Relaxed structures: BaIr2P2

In BaIr2P2, one Ba atom in 5 was replaced by Ca or Rb. All runs used one cell of 25 atoms, in which the atoms and the lattice relaxed.

Ca substituting for Ba in BaIr2P2 (I4/mmm), 1 in 5, relaxed in PBEsol (VASP):
{"group": "I4/m", "cell": {"a": 8.8, "c": 12.311}, "sites": [["Ba", "8h", 0.1034, 0.3004, 0.5], ["Ca", "2a", 0, 0, 0], ["Ir", "4d", 0, 0.5, 0.25], ["Ir", "16i", 0.0996, 0.8004, 0.2472], ["P", "4e", 0, 0, 0.3527], ["P", "16i", 0.1011, 0.3012, 0.1441]]}

Rb substituting for Ba in BaIr2P2 (I4/mmm), 1 in 5, relaxed in PBEsol (VASP):
{"group": "I4/m", "cell": {"a": 8.802, "c": 12.628}, "sites": [["Ba", "8h", 0.1074, 0.6964, 0.5], ["Ir", "4d", 0, 0.5, 0.25], ["Ir", "16i", 0.0996, 0.1993, 0.2511], ["P", "4e", 0, 0, 0.3555], ["P", "16i", 0.1003, 0.6992, 0.1486], ["Rb", "2a", 0, 0, 0]]}
